Relaxed structures: HInO2

Films of HInO2 with (100) faces were cut to different thicknesses. Each has the bulk's composition, and bare surfaces. The in-plane lattice was held at the bulk's, and all atoms relaxed.

HInO2 (Pmn21), relaxed in r2SCAN (VASP):
{"group": "Pmn2_1", "cell": {"a": 3.299, "b": 4.597, "c": 5.3}, "sites": [["H", "2a", 0, 0.8018, 0.4794], ["In", "2a", 0, 0.7278, 0.0004], ["O", "2a", 0, 0.5233, 0.6381], ["O", "2a", 0, 0.9821, 0.3641]]}

The (100) surface of HInO2 (Pmn21), 5.0 Å film, relaxed in r2SCAN (VASP):
12
Lattice="4.5967 0 0 0 5.2999 0 0 0 16.337" pbc="T T F"
H 3.7 0.195 6.375
O 4.418 0.901 6.49
O 2.453 4.416 6.481
In 3.351 2.645 6.639
O 2.091 1.842 8.168
H 0.955 2.696 8.168
O 0.148 3.377 8.168
In 1.305 5.208 8.168
In 3.351 2.645 9.698
O 4.418 0.901 9.847
O 2.453 4.416 9.856
H 3.7 0.195 9.962

The (100) surface of HInO2 (Pmn21), 5.0 Å film, relaxed in PBE (VASP):
12
Lattice="4.6425 0 0 0 5.3732 0 0 0 16.337" pbc="T T F"
H 3.732 0.22 6.29
O 4.449 0.939 6.385
O 2.484 4.47 6.44
In 3.377 2.679 6.615
O 2.098 1.853 8.168
H 0.955 2.714 8.168
O 0.152 3.418 8.168
In 1.379 5.241 8.168
In 3.377 2.679 9.722
O 2.484 4.47 9.897
H 3.732 0.22 10.047
O 4.449 0.939 9.952

The (100) surface of HInO2 (Pmn21), 6.7 Å film, relaxed in r2SCAN (VASP):
16
Lattice="4.5967 0 0 0 5.2999 0 0 0 18.0055" pbc="T T F"
H 3.73 0.198 6.309
O 2.524 4.404 6.406
O 4.445 0.903 6.47
In 3.396 2.655 6.869
In 1.284 5.251 7.899
O 2.148 1.841 8.327
O 0.156 3.397 8.332
H 0.958 2.741 8.372
H 3.639 0.091 9.634
O 4.44 0.747 9.673
O 2.449 4.491 9.679
In 3.313 2.601 10.107
In 1.201 0.005 11.137
O 0.152 3.553 11.536
O 2.073 1.755 11.599
H 0.867 2.848 11.696

The (100) surface of HInO2 (Pmn21), 8.3 Å film, relaxed in r2SCAN (VASP):
20
Lattice="4.5967 0 0 0 5.2999 0 0 0 19.674" pbc="T T F"
H 3.698 0.208 6.385
O 4.423 0.908 6.512
O 2.461 4.44 6.481
In 3.359 2.668 6.716
In 1.264 5.249 8.093
O 2.128 1.875 8.224
O 0.121 3.369 8.242
H 0.941 2.721 8.255
H 3.705 0.095 9.837
O 4.518 0.711 9.837
In 3.338 2.62 9.837
O 2.378 4.527 9.837
H 0.941 2.721 11.419
O 0.121 3.369 11.432
O 2.128 1.875 11.45
In 1.264 5.249 11.581
In 3.359 2.668 12.958
O 4.423 0.908 13.162
O 2.461 4.44 13.193
H 3.698 0.208 13.289

The (100) surface of HInO2 (Pmn21), 8.3 Å film, relaxed in PBE (VASP):
20
Lattice="4.6425 0 0 0 5.3732 0 0 0 19.674" pbc="T T F"
H 3.726 0.227 6.32
O 4.458 0.936 6.433
O 2.489 4.504 6.43
In 3.388 2.71 6.681
In 1.288 5.314 8.07
O 2.141 1.901 8.203
H 0.954 2.748 8.23
O 0.125 3.408 8.221
H 3.745 0.085 9.837
O 4.566 0.711 9.837
In 3.372 2.649 9.837
O 2.416 4.589 9.837
H 0.954 2.748 11.444
O 2.141 1.901 11.471
O 0.125 3.408 11.453
In 1.288 5.314 11.604
In 3.388 2.71 12.993
O 4.458 0.936 13.241
O 2.489 4.504 13.244
H 3.726 0.227 13.354

The (100) surface of HInO2 (Pmn21), 10.0 Å film, relaxed in r2SCAN (VASP):
24
Lattice="4.5967 0 0 0 5.2999 0 0 0 21.3425" pbc="T T F"
H 3.736 0.212 6.361
O 4.457 0.913 6.506
O 2.508 4.432 6.458
In 3.398 2.671 6.812
In 1.29 5.261 8.009
O 2.166 1.873 8.303
H 0.968 2.735 8.345
O 0.151 3.38 8.321
H 3.7 0.093 9.74
O 4.519 0.712 9.76
O 2.417 4.531 9.757
In 3.352 2.622 9.986
In 1.245 5.272 11.357
O 2.18 1.881 11.586
H 0.897 2.743 11.603
O 0.078 3.362 11.582
H 3.629 0.085 12.998
O 4.445 0.73 13.022
O 2.43 4.523 13.04
In 3.306 2.611 13.333
In 1.199 0.021 14.53
O 0.139 3.563 14.836
O 2.089 1.782 14.885
H 0.86 2.862 14.982

The (100) surface of HInO2 (Pmn21), 10.0 Å film, relaxed in PBE (VASP):
24
Lattice="4.6425 0 0 0 5.3732 0 0 0 21.3425" pbc="T T F"
H 3.765 0.224 6.303
O 4.495 0.934 6.437
O 2.541 4.495 6.399
In 3.432 2.711 6.77
In 1.31 5.33 7.974
O 2.179 1.903 8.271
H 0.983 2.766 8.308
O 0.158 3.423 8.288
H 3.737 0.087 9.734
O 2.45 4.598 9.749
O 4.564 0.716 9.752
In 3.383 2.655 9.979
In 1.259 5.342 11.363
O 2.192 1.911 11.594
H 0.905 2.774 11.609
O 0.078 3.402 11.591
H 3.659 0.08 13.035
O 4.484 0.737 13.055
O 2.464 4.589 13.072
In 3.332 2.644 13.369
In 1.211 0.025 14.572
O 2.101 1.809 14.943
O 0.148 3.62 14.906
H 0.877 2.911 15.039
